Relaxed structures: In3AlAsSb3

In In3AlAsSb3, one As atom in 4 was replaced by Si, P or S. All runs used one cell of 32 atoms, in which the atoms and the lattice relaxed.

In3AlAsSb3 (P3m1), relaxed in BEEF-vdW (VASP):
{"group": "P3m1", "cell": {"a": 4.549, "c": 15.077}, "sites": [["Al", "1c", "2/3", "1/3", 0.0159], ["As", "1a", 0, 0, 0.0589], ["In", "1a", 0, 0, 0.2393], ["In", "1a", 0, 0, 0.7643], ["In", "1c", "2/3", "1/3", 0.502], ["Sb", "1a", 0, 0, 0.5731], ["Sb", "1c", "2/3", "1/3", 0.3109], ["Sb", "1c", "2/3", "1/3", 0.8356]]}

In3AlAsSb3 (P3m1), relaxed in r2SCAN+SOC (our DFT code):
{"group": "P3m1", "cell": {"a": 4.469, "c": 14.791}, "sites": [["Al", "1c", "2/3", "1/3", 0.9838], ["As", "1b", "1/3", "2/3", 0.9405], ["In", "1b", "1/3", "2/3", 0.2361], ["In", "1b", "1/3", "2/3", 0.7604], ["In", "1c", "2/3", "1/3", 0.498], ["Sb", "1b", "1/3", "2/3", 0.4272], ["Sb", "1c", "2/3", "1/3", 0.165], ["Sb", "1c", "2/3", "1/3", 0.6889]]}

Si substituting for As in In3AlAsSb3 (P3m1), 1 in 4, relaxed in r2SCAN (our DFT code):
{"group": "P3m1", "cell": {"a": 8.886, "c": 14.891}, "sites": [["Al", "1c", "2/3", "1/3", 0.981], ["Al", "3d", 0.1624, 0.3248, 0.9815], ["As", "3d", 0.0015, 0.5008, 0.9411], ["In", "1a", 0, 0, 0.2352], ["In", "1a", 0, 0, 0.7693], ["In", "1c", "2/3", "1/3", 0.5013], ["In", "3d", 0.0028, 0.5014, 0.7627], ["In", "3d", 0.1669, 0.3337, 0.4988], ["In", "3d", 0.5002, 0.0004, 0.2367], ["Sb", "1a", 0, 0, 0.4253], ["Sb", "1c", "2/3", "1/3", 0.1626], ["Sb", "1c", "2/3", "1/3", 0.6901], ["Sb", "3d", 0.1649, 0.3298, 0.6873], ["Sb", "3d", 0.1675, 0.335, 0.1634], ["Sb", "3d", 0.5007, 0.0014, 0.4262], ["Si", "1a", 0, 0, 0.9422]]}

Si substituting for As in In3AlAsSb3 (P3m1), 1 in 4, relaxed in PBEsol (our DFT code):
{"group": "P3m1", "cell": {"a": 8.84, "c": 14.801}, "sites": [["Al", "1c", "2/3", "1/3", 0.9798], ["Al", "3d", 0.1627, 0.3254, 0.9806], ["As", "3d", 0.0019, 0.501, 0.9416], ["In", "1a", 0, 0, 0.2345], ["In", "1a", 0, 0, 0.7701], ["In", "1c", "2/3", "1/3", 0.5022], ["In", "3d", 0.0036, 0.5018, 0.7628], ["In", "3d", 0.1668, 0.3335, 0.4988], ["In", "3d", 0.5003, 0.0007, 0.2368], ["Sb", "1a", 0, 0, 0.4247], ["Sb", "1c", "2/3", "1/3", 0.162], ["Sb", "1c", "2/3", "1/3", 0.691], ["Sb", "3d", 0.1645, 0.3289, 0.6874], ["Sb", "3d", 0.1678, 0.3356, 0.163], ["Sb", "3d", 0.5009, 0.0018, 0.4263], ["Si", "1a", 0, 0, 0.9434]]}

Si substituting for As in In3AlAsSb3 (P3m1), 1 in 4, relaxed in BEEF-vdW (VASP):
{"group": "P3m1", "cell": {"a": 9.035, "c": 15.181}, "sites": [["Al", "1c", "2/3", "1/3", 0.9809], ["Al", "3d", 0.1616, 0.3232, 0.9816], ["As", "3d", 0.0015, 0.5007, 0.9416], ["In", "1a", 0, 0, 0.2349], ["In", "1a", 0, 0, 0.7707], ["In", "1c", "2/3", "1/3", 0.5011], ["In", "3d", 0.0028, 0.5014, 0.7631], ["In", "3d", 0.1668, 0.3336, 0.4991], ["In", "3d", 0.5002, 0.0004, 0.2362], ["Sb", "1a", 0, 0, 0.425], ["Sb", "1c", "2/3", "1/3", 0.1617], ["Sb", "1c", "2/3", "1/3", 0.69], ["Sb", "3d", 0.1646, 0.3292, 0.6877], ["Sb", "3d", 0.1675, 0.3349, 0.1624], ["Sb", "3d", 0.5006, 0.0012, 0.4259], ["Si", "1a", 0, 0, 0.9429]]}

Si substituting for As in In3AlAsSb3 (P3m1), 1 in 4, relaxed in HSE06 (our DFT code):
{"group": "P3m1", "cell": {"a": 8.881, "c": 14.861}, "sites": [["Al", "1c", "2/3", "1/3", 0.9811], ["Al", "3d", 0.1623, 0.3246, 0.9815], ["As", "3d", 0.0016, 0.5008, 0.9411], ["In", "1a", 0, 0, 0.2351], ["In", "1a", 0, 0, 0.7688], ["In", "1c", "2/3", "1/3", 0.5011], ["In", "3d", 0.0026, 0.5013, 0.7626], ["In", "3d", 0.1668, 0.3337, 0.4987], ["In", "3d", 0.5002, 0.0003, 0.2366], ["Sb", "1a", 0, 0, 0.4253], ["Sb", "1c", "2/3", "1/3", 0.1629], ["Sb", "1c", "2/3", "1/3", 0.69], ["Sb", "3d", 0.165, 0.3301, 0.6874], ["Sb", "3d", 0.1675, 0.335, 0.1636], ["Sb", "3d", 0.5007, 0.0013, 0.4263], ["Si", "1a", 0, 0, 0.9419]]}

P substituting for As in In3AlAsSb3 (P3m1), 1 in 4, relaxed in r2SCAN (our DFT code):
{"group": "P3m1", "cell": {"a": 8.922, "c": 14.768}, "sites": [["Al", "1c", "2/3", "1/3", 0.9832], ["Al", "3d", 0.1627, 0.3254, 0.9828], ["As", "3d", 0.5005, 0.001, 0.9406], ["In", "1a", 0, 0, 0.2371], ["In", "1a", 0, 0, 0.7644], ["In", "1c", "2/3", "1/3", 0.4966], ["In", "3d", 0.0004, 0.5002, 0.2354], ["In", "3d", 0.1665, 0.333, 0.499], ["In", "3d", 0.5005, 0.001, 0.7605], ["P", "1a", 0, 0, 0.9402], ["Sb", "1a", 0, 0, 0.4278], ["Sb", "1c", "2/3", "1/3", 0.1647], ["Sb", "1c", "2/3", "1/3", 0.6875], ["Sb", "3d", 0.0011, 0.5006, 0.4269], ["Sb", "3d", 0.166, 0.332, 0.1641], ["Sb", "3d", 0.1661, 0.3323, 0.6902]]}

P substituting for As in In3AlAsSb3 (P3m1), 1 in 4, relaxed in PBEsol (our DFT code):
{"group": "P3m1", "cell": {"a": 8.881, "c": 14.672}, "sites": [["Al", "1c", "2/3", "1/3", 0.9822], ["Al", "3d", 0.1625, 0.325, 0.9817], ["As", "3d", 0.5004, 0.0008, 0.9414], ["In", "1a", 0, 0, 0.2371], ["In", "1a", 0, 0, 0.7647], ["In", "1c", "2/3", "1/3", 0.4964], ["In", "3d", 0.0006, 0.5003, 0.2352], ["In", "3d", 0.1665, 0.333, 0.4992], ["In", "3d", 0.5006, 0.0013, 0.761], ["P", "1a", 0, 0, 0.9407], ["Sb", "1a", 0, 0, 0.4279], ["Sb", "1c", "2/3", "1/3", 0.1645], ["Sb", "1c", "2/3", "1/3", 0.6876], ["Sb", "3d", 0.0013, 0.5007, 0.4268], ["Sb", "3d", 0.1659, 0.3318, 0.1638], ["Sb", "3d", 0.1662, 0.3324, 0.6906]]}

P substituting for As in In3AlAsSb3 (P3m1), 1 in 4, relaxed in BEEF-vdW (VASP):
{"group": "P3m1", "cell": {"a": 9.073, "c": 15.044}, "sites": [["Al", "1c", "2/3", "1/3", 0.983], ["Al", "3d", 0.1616, 0.3233, 0.9828], ["As", "3d", 0.5007, 0.0015, 0.9413], ["In", "1a", 0, 0, 0.237], ["In", "1a", 0, 0, 0.765], ["In", "1c", "2/3", "1/3", 0.496], ["In", "3d", 0.0004, 0.5002, 0.2347], ["In", "3d", 0.1665, 0.333, 0.4993], ["In", "3d", 0.5008, 0.0015, 0.7612], ["P", "1a", 0, 0, 0.9407], ["Sb", "1a", 0, 0, 0.4278], ["Sb", "1c", "2/3", "1/3", 0.1638], ["Sb", "1c", "2/3", "1/3", 0.6872], ["Sb", "3d", 0.0015, 0.5007, 0.4264], ["Sb", "3d", 0.1658, 0.3316, 0.1634], ["Sb", "3d", 0.1662, 0.3325, 0.6907]]}

P substituting for As in In3AlAsSb3 (P3m1), 1 in 4, relaxed in HSE06 (our DFT code):
{"group": "P3m1", "cell": {"a": 8.916, "c": 14.735}, "sites": [["Al", "1c", "2/3", "1/3", 0.9833], ["Al", "3d", 0.1627, 0.3254, 0.983], ["As", "3d", 0.5005, 0.001, 0.9404], ["In", "1a", 0, 0, 0.2371], ["In", "1a", 0, 0, 0.7642], ["In", "1c", "2/3", "1/3", 0.4964], ["In", "3d", 0.0004, 0.5002, 0.2353], ["In", "3d", 0.1665, 0.333, 0.4988], ["In", "3d", 0.5005, 0.001, 0.7602], ["P", "1a", 0, 0, 0.9401], ["Sb", "1a", 0, 0, 0.428], ["Sb", "1c", "2/3", "1/3", 0.165], ["Sb", "1c", "2/3", "1/3", 0.6876], ["Sb", "3d", 0.0011, 0.5005, 0.427], ["Sb", "3d", 0.166, 0.3319, 0.1645], ["Sb", "3d", 0.1661, 0.3322, 0.6902]]}

S substituting for As in In3AlAsSb3 (P3m1), 1 in 4, relaxed in r2SCAN (our DFT code):
32
Lattice="0.0795 -9.0885 -0.0405 -7.8311 4.6131 0.0405 0.038 -0.0659 -14.639" pbc="T T T"
Al -0.767 -3.159 -14.624
Al -1.305 -6.835 -14.364
Al -5.154 -4.511 -14.398
Al -5.146 0.082 -14.324
As -2.538 -4.683 -13.771
As -6.468 -2.235 -13.812
S -2.819 0.395 -13.68
As -6.393 2.225 -13.731
In -6.434 -2.294 -11.174
In -2.513 -4.532 -11.116
In -2.68 0.154 -11.109
In -6.536 2.279 -11.075
Sb -1.34 -2.167 -10.201
Sb -1.179 -6.778 -10.11
Sb -5.136 -4.543 -10.133
Sb -5.258 0.002 -10.069
In -1.278 -2.273 -7.35
In -1.226 -6.853 -7.277
In -5.149 -4.519 -7.297
In -5.17 0.004 -7.236
Sb -2.53 -4.563 -6.323
Sb -6.5 2.279 -6.283
Sb -6.45 -2.266 -6.228
Sb -2.565 -0.046 -6.222
In -2.557 -4.564 -3.493
In -6.487 2.302 -3.453
In -6.468 -2.236 -3.388
In -2.597 0.011 -3.376
Sb -1.258 -2.309 -2.451
Sb -1.249 -6.808 -2.408
Sb -5.153 -4.513 -2.445
Sb -5.197 0.047 -2.368

S substituting for As in In3AlAsSb3 (P3m1), 1 in 4, relaxed in PBEsol (our DFT code):
32
Lattice="0.0777 -9.0439 -0.0403 -7.7934 4.5893 0.0403 0.038 -0.0658 -14.5345" pbc="T T T"
Al -0.747 -3.172 -14.529
Al -5.133 -4.485 -14.279
Al -1.299 -6.808 -14.241
Al -5.116 0.077 -14.201
As -2.543 -4.668 -13.672
As -6.442 -2.219 -13.734
S -2.783 0.353 -13.603
As -6.347 2.224 -13.632
In -6.398 -2.295 -11.106
In -2.493 -4.5 -11.031
In -2.678 0.172 -11.045
In -6.519 2.265 -10.99
Sb -5.107 -4.53 -10.064
Sb -1.346 -2.135 -10.126
Sb -1.166 -6.74 -10.045
Sb -5.242 -0.005 -10.005
In -1.269 -2.269 -7.297
In -1.223 -6.829 -7.228
In -5.129 -4.493 -7.244
In -5.136 0 -7.188
Sb -2.519 -4.548 -6.283
Sb -6.422 -2.252 -6.182
Sb -2.548 -0.053 -6.171
Sb -6.464 2.263 -6.243
In -2.542 -4.532 -3.469
In -6.433 -2.233 -3.358
In -6.466 2.291 -3.429
In -2.6 0.036 -3.344
Sb -1.238 -6.76 -2.382
Sb -5.125 -4.5 -2.425
Sb -1.264 -2.277 -2.439
Sb -5.188 0.048 -2.342

S substituting for As in In3AlAsSb3 (P3m1), 1 in 4, relaxed in BEEF-vdW (VASP):
32
Lattice="0.0908 -9.2618 -0.0422 -7.9756 4.7095 0.0422 0.0397 -0.0687 -14.9231" pbc="T T T"
Al -0.801 -3.177 -14.898
Al -5.242 -4.59 -14.692
Al -1.34 -6.984 -14.641
Al -5.21 0.096 -14.599
As -6.577 -2.278 -14.1
As -2.564 -4.779 -14.049
As -6.508 2.258 -14.007
S -2.874 0.413 -13.948
In -6.535 -2.35 -11.412
In -2.546 -4.612 -11.336
In -2.741 0.183 -11.309
In -6.661 2.326 -11.294
Sb -1.369 -2.194 -10.409
Sb -1.176 -6.893 -10.31
Sb -5.217 -4.634 -10.33
Sb -5.371 -0.001 -10.268
In -1.295 -2.322 -7.499
In -1.238 -6.985 -7.418
In -5.234 -4.603 -7.434
In -5.26 0.007 -7.376
Sb -2.566 -4.652 -6.441
Sb -6.617 2.323 -6.399
Sb -6.561 -2.305 -6.342
Sb -2.606 -0.051 -6.346
In -2.59 -4.65 -3.553
In -6.607 2.345 -3.51
In -6.578 -2.276 -3.443
In -2.649 0.024 -3.445
Sb -5.237 -4.599 -2.493
Sb -1.282 -2.343 -2.491
Sb -1.263 -6.938 -2.442
Sb -5.289 0.052 -2.4

S substituting for As in In3AlAsSb3 (P3m1), 1 in 4, relaxed in r2SCAN+SOC (our DFT code):
32
Lattice="0.0794 -9.0856 -0.0403 -7.8287 4.6116 0.0403 0.0379 -0.0656 -14.6375" pbc="T T T"
Al -0.765 -3.162 -14.623
Al -1.304 -6.833 -14.363
Al -5.153 -4.509 -14.396
Al -5.145 0.082 -14.322
As -2.537 -4.682 -13.77
As -6.467 -2.233 -13.81
S -2.818 0.394 -13.68
As -6.391 2.225 -13.729
In -6.433 -2.292 -11.172
In -2.512 -4.531 -11.115
In -2.679 0.153 -11.109
In -6.534 2.278 -11.075
Sb -1.339 -2.166 -10.2
Sb -1.18 -6.776 -10.108
Sb -5.134 -4.541 -10.132
Sb -5.256 0.002 -10.068
In -1.226 -6.851 -7.276
In -5.148 -4.517 -7.297
In -1.278 -2.272 -7.349
In -5.168 0.005 -7.236
Sb -2.53 -4.562 -6.322
Sb -6.498 2.279 -6.282
Sb -6.449 -2.265 -6.227
Sb -2.564 -0.045 -6.221
In -2.556 -4.562 -3.493
In -6.485 2.301 -3.453
In -6.466 -2.235 -3.388
In -2.597 0.011 -3.376
Sb -1.249 -6.805 -2.408
Sb -5.152 -4.511 -2.445
Sb -1.258 -2.308 -2.45
Sb -5.196 0.047 -2.367

S substituting for As in In3AlAsSb3 (P3m1), 1 in 4, relaxed in HSE06 (our DFT code):
32
Lattice="0.0792 -9.0846 -0.0428 -7.8279 4.6109 0.0428 0.0403 -0.0697 -14.6066" pbc="T T T"
Al -0.754 -3.181 -14.604
Al -5.152 -4.51 -14.366
Al -1.302 -6.832 -14.33
Al -5.145 0.079 -14.287
As -6.467 -2.232 -13.779
As -2.539 -4.685 -13.741
As -6.386 2.224 -13.698
S -2.817 0.393 -13.644
In -2.512 -4.53 -11.089
In -6.435 -2.288 -11.143
In -2.675 0.147 -11.086
In -6.533 2.278 -11.046
Sb -1.337 -2.17 -10.173
Sb -1.183 -6.778 -10.092
Sb -5.135 -4.539 -10.115
Sb -5.251 0.004 -10.049
In -1.225 -6.852 -7.262
In -5.148 -4.516 -7.282
In -1.277 -2.274 -7.325
In -5.166 0.003 -7.219
Sb -2.531 -4.565 -6.314
Sb -6.494 2.277 -6.271
Sb -6.449 -2.264 -6.216
Sb -2.563 -0.046 -6.206
In -2.555 -4.568 -3.488
In -6.463 -2.238 -3.378
In -2.595 0.009 -3.361
In -6.479 2.297 -3.445
Sb -1.253 -2.316 -2.46
Sb -1.246 -6.807 -2.404
Sb -5.149 -4.515 -2.445
Sb -5.195 0.043 -2.361
